Relaxed structures: ZrCo2

One point defect at a time was put into ZrCo2: Co vacancy; Zr vacancy; Co-on-Zr antisite. The perfect cell has 24 atoms. Its lattice was held, and the atoms relaxed.

A neutral Co vacancy in ZrCo2 (Fd-3m), 24-atom cell, relaxed in PBEsol (VASP):
{"group": "R-3m", "cell": {"a": 9.614, "c": 11.774}, "sites": [["Co", "9d", 0, 0.5, 0.5], ["Co", "18f", 0, 0.2511, 0], ["Co", "18h", 0.0822, 0.1644, 0.668], ["Zr", "6c", 0, 0, 0.1233], ["Zr", "18h", 0.0014, 0.5007, 0.1244]]}

A neutral Zr vacancy in ZrCo2 (Fd-3m), 24-atom cell, relaxed in PBEsol (VASP):
{"group": "P-43m", "cell": {"a": 6.798}, "sites": [["Co", "4e", 0.3778, 0.3778, 0.6222], ["Co", "12i", 0.1314, 0.1314, 0.6178], ["Zr", "3c", 0, 0.5, 0.5], ["Zr", "4e", 0.2126, 0.2126, 0.2126]]}

A neutral Co-on-Zr antisite in ZrCo2 (Fd-3m), 24-atom cell, spin-polarized, relaxed in PBEsol (VASP):
{"group": "P-43m", "cell": {"a": 6.798}, "sites": [["Co", "1a", 0, 0, 0], ["Co", "4e", 0.3769, 0.3769, 0.6231], ["Co", "12i", 0.1257, 0.1257, 0.6267], ["Zr", "3c", 0, 0.5, 0.5], ["Zr", "4e", 0.231, 0.231, 0.231]]}
